Relaxed structures: In15PbO24

A second Pb atom was put on In sites at different distances from the first, in Pb-doped In2O3. All runs used one cell of 40 atoms, in which the atoms and the lattice relaxed.

In15PbO24 (R-3), relaxed in r2SCAN:
{"group": "R-3", "cell": {"a": 14.446, "c": 8.829}, "sites": [["In", "9d", 0, 0.5, 0.5], ["In", "18f", 0.01, 0.7692, 0.5239], ["In", "18f", 0.0724, 0.1785, 0.1417], ["O", "18f", 0.001, 0.7283, 0.7657], ["O", "18f", 0.0093, 0.4829, 0.256], ["O", "18f", 0.0636, 0.1633, 0.8905], ["O", "18f", 0.0754, 0.9144, 0.381], ["Pb", "3b", 0, 0, 0.5]]}

In15PbO24 (R-3), relaxed in PBEsol:
{"group": "R-3", "cell": {"a": 14.447, "c": 8.837}, "sites": [["In", "9e", 0, 0.5, 0], ["In", "18f", 0.0103, 0.7695, 0.0237], ["In", "18f", 0.0723, 0.1784, 0.6417], ["O", "18f", 0.0008, 0.7286, 0.2653], ["O", "18f", 0.0096, 0.4832, 0.7556], ["O", "18f", 0.0637, 0.1636, 0.3908], ["O", "18f", 0.0749, 0.9156, 0.8814], ["Pb", "3a", 0, 0, 0]]}

In7PbO12 (P1), close pair, relaxed in r2SCAN:
40
Lattice="-5.1064 5.1116 5.1121 5.1218 -5.1297 5.1455 5.1234 5.1467 -5.1301" pbc="T T T"
In 2.554 2.557 -2.548
In 4.784 5.166 -2.543
O 4.035 3.561 -1.231
O 1.612 1.214 -1.146
O 6.083 1.403 -1.093
O 3.562 6.356 -1.116
Pb 7.631 0.324 0.04
In 2.567 4.774 -0.033
In 0.003 7.724 0.279
In 5.085 2.591 0.375
O 1.435 6.247 0.983
O 3.554 1.241 1.153
O -1.147 1.581 1.234
O 1.155 3.489 1.214
O 1.1 -0.975 1.401
O 3.907 4.038 1.572
O -1.226 6.301 1.573
O 6.343 1.159 1.657
In 2.575 2.546 2.548
In 0.307 5.088 2.474
Pb 2.543 -2.51 2.551
In 4.808 0.027 2.631
In -2.542 2.574 2.569
O 6.375 -1.147 3.547
O -1.182 3.974 3.489
O 1.233 1.105 3.563
O 4.006 6.11 3.703
O 3.987 1.635 3.915
O 6.296 3.546 3.886
O 1.606 3.866 3.969
O 3.722 -1.118 4.167
In 5.168 -2.594 4.823
In 0.024 2.543 4.775
In -2.495 4.816 5.079
In 2.576 0.362 5.163
O 1.583 -1.241 6.229
O -0.978 3.695 6.245
O 3.499 3.909 6.28
O 1.107 1.556 6.355
In 0.381 -0.05 7.689

In7PbO12 (P1), close pair, relaxed in PBEsol:
40
Lattice="-5.1086 5.1143 5.1141 5.1238 -5.1323 5.1473 5.1246 5.1483 -5.1321" pbc="T T T"
In 2.555 2.555 -2.548
In 4.785 5.164 -2.542
O 4.026 3.562 -1.226
O 1.605 1.213 -1.145
O 6.114 1.441 -1.114
O 3.561 6.356 -1.122
Pb 7.641 0.327 0.041
In 2.567 4.774 -0.033
In 0.003 7.719 0.285
In 5.088 2.593 0.375
O 1.456 6.258 1.003
O 3.557 1.234 1.154
O -1.143 1.582 1.23
O 1.155 3.499 1.212
O 1.114 -1 1.429
O 3.909 4.033 1.575
O -1.22 6.301 1.571
O 6.34 1.164 1.652
Pb 2.552 -2.522 2.547
In 2.575 2.546 2.548
In 0.311 5.091 2.484
In 4.804 0.025 2.626
In -2.544 2.577 2.572
O 6.366 -1.149 3.549
O -1.184 3.976 3.5
O 1.231 1.112 3.564
O 3.996 6.14 3.675
O 3.986 1.626 3.918
O 6.297 3.55 3.899
O 1.597 3.876 3.962
O 3.691 -1.134 4.141
In 5.167 -2.587 4.82
In 0.023 2.542 4.775
In -2.503 4.814 5.084
In 2.575 0.362 5.164
O 1.585 -1.239 6.241
O -0.993 3.68 6.253
O 3.515 3.905 6.289
O 1.114 1.558 6.355
In 0.382 -0.049 7.692

In7PbO12 (P1), middle pair, relaxed in r2SCAN:
40
Lattice="-5.1078 5.111 5.1029 5.1293 -5.1302 5.1437 5.1278 5.1502 -5.1221" pbc="T T T"
Pb 4.768 5.174 -2.563
O 4.028 3.564 -1.225
O 1.632 1.215 -1.148
O 6.119 1.453 -1.124
O 3.568 6.355 -1.091
In 7.618 0.333 0.034
In 2.543 4.753 -0.018
In -0.014 7.713 0.284
In 5.12 2.567 0.378
O 1.407 6.234 0.954
O 3.546 1.264 1.155
O -1.154 1.598 1.248
O 1.151 3.484 1.211
O 1.133 -1.004 1.453
O 3.922 4.046 1.558
O -1.233 6.291 1.577
O 6.353 1.162 1.65
In 0.317 5.1 2.503
In 4.82 0.04 2.622
In 2.595 2.589 2.555
In 7.682 2.596 2.583
O 6.378 -1.152 3.544
O -1.193 3.962 3.475
O 1.234 1.107 3.554
O 4.038 6.103 3.74
O 3.972 1.627 3.919
O 6.301 3.554 3.92
O 1.611 3.887 3.962
O 3.703 -1.139 4.134
In 5.17 -2.601 4.818
In 0.056 2.594 4.769
In -2.475 4.825 5.07
In 2.593 0.341 5.169
O 1.579 -1.229 6.24
O -0.954 3.734 6.222
O 1.111 1.557 6.33
O 3.514 3.92 6.263
Pb -2.483 2.486 7.645
In 0.376 -0.042 7.697
In 2.559 2.54 7.673

In7PbO12 (P1), middle pair, relaxed in PBEsol:
40
Lattice="-5.1122 5.115 5.1063 5.1315 -5.132 5.1425 5.1299 5.1497 -5.1232" pbc="T T T"
Pb 4.768 5.174 -2.565
O 4.017 3.558 -1.22
O 1.622 1.213 -1.148
O 6.142 1.477 -1.136
O 3.564 6.359 -1.094
In 7.629 0.338 0.029
In 2.545 4.753 -0.016
In -0.011 7.708 0.29
In 5.121 2.565 0.378
O 1.44 6.25 0.985
O 3.549 1.25 1.157
O -1.164 1.602 1.23
O 1.15 3.494 1.211
O 1.152 -1.035 1.48
O 6.354 1.161 1.641
O 3.925 4.037 1.56
O -1.223 6.293 1.577
In 0.321 5.102 2.513
In 4.817 0.037 2.613
In 2.595 2.589 2.557
In 7.683 2.596 2.582
O 6.372 -1.153 3.544
O -1.195 3.965 3.487
O 1.237 1.121 3.558
O 4.024 6.132 3.707
O 3.977 1.619 3.919
O 6.302 3.559 3.926
O 1.606 3.9 3.961
O 3.681 -1.147 4.113
In 5.17 -2.593 4.811
In 0.054 2.595 4.771
In -2.487 4.821 5.073
In 2.593 0.344 5.169
O 1.579 -1.225 6.246
O -0.983 3.703 6.24
O 1.119 1.559 6.331
O 3.519 3.918 6.257
In 0.375 -0.039 7.695
Pb -2.496 2.499 7.653
In 2.559 2.541 7.676

In7PbO12 (P-1), far pair, relaxed in r2SCAN:
{"group": "P-1", "cell": {"a": 8.847, "b": 8.886, "c": 8.894, "alpha": 109.57, "beta": 109.38, "gamma": 109.28}, "sites": [["In", "1b", 0, 0, 0.5], ["In", "1h", 0.5, 0.5, 0.5], ["In", "2i", 0.0359, 0.2782, 0.2507], ["In", "2i", 0.2123, 0.746, 0.4702], ["In", "2i", 0.2505, 0.4654, 0.7116], ["In", "2i", 0.2552, 0.9728, 0.2273], ["In", "2i", 0.2835, 0.2502, 0.0334], ["In", "2i", 0.4613, 0.2158, 0.7444], ["O", "2i", 0.0063, 0.778, 0.5484], ["O", "2i", 0.0267, 0.2317, 0.9876], ["O", "2i", 0.0436, 0.5143, 0.7474], ["O", "2i", 0.2285, 0.2405, 0.7746], ["O", "2i", 0.2321, 0.0078, 0.4677], ["O", "2i", 0.2338, 0.9669, 0.9575], ["O", "2i", 0.2722, 0.2301, 0.2772], ["O", "2i", 0.2767, 0.5433, 0.5087], ["O", "2i", 0.2964, 0.7547, 0.2673], ["O", "2i", 0.454, 0.7264, 0.9664], ["O", "2i", 0.4589, 0.9522, 0.7293], ["O", "2i", 0.4886, 0.5329, 0.26], ["Pb", "1c", 0, 0.5, 0], ["Pb", "1d", 0.5, 0, 0]]}

In7PbO12 (P-1), far pair, relaxed in PBEsol:
{"group": "P-1", "cell": {"a": 8.852, "b": 8.889, "c": 8.896, "alpha": 109.57, "beta": 109.37, "gamma": 109.3}, "sites": [["In", "1b", 0, 0, 0.5], ["In", "1h", 0.5, 0.5, 0.5], ["In", "2i", 0.0363, 0.2794, 0.2513], ["In", "2i", 0.2125, 0.7465, 0.4695], ["In", "2i", 0.2503, 0.465, 0.7116], ["In", "2i", 0.2541, 0.9722, 0.2258], ["In", "2i", 0.2838, 0.2505, 0.0335], ["In", "2i", 0.4613, 0.2157, 0.7442], ["O", "2i", 0.0064, 0.7772, 0.5476], ["O", "2i", 0.0283, 0.2368, 0.9888], ["O", "2i", 0.0438, 0.5133, 0.751], ["O", "2i", 0.2285, 0.2394, 0.7739], ["O", "2i", 0.2321, 0.9663, 0.9579], ["O", "2i", 0.2322, 0.0069, 0.4668], ["O", "2i", 0.2713, 0.2301, 0.2763], ["O", "2i", 0.2756, 0.543, 0.5079], ["O", "2i", 0.2927, 0.7509, 0.2622], ["O", "2i", 0.4546, 0.7261, 0.9662], ["O", "2i", 0.4598, 0.9531, 0.7284], ["O", "2i", 0.4895, 0.5333, 0.261], ["Pb", "1c", 0, 0.5, 0], ["Pb", "1d", 0.5, 0, 0]]}
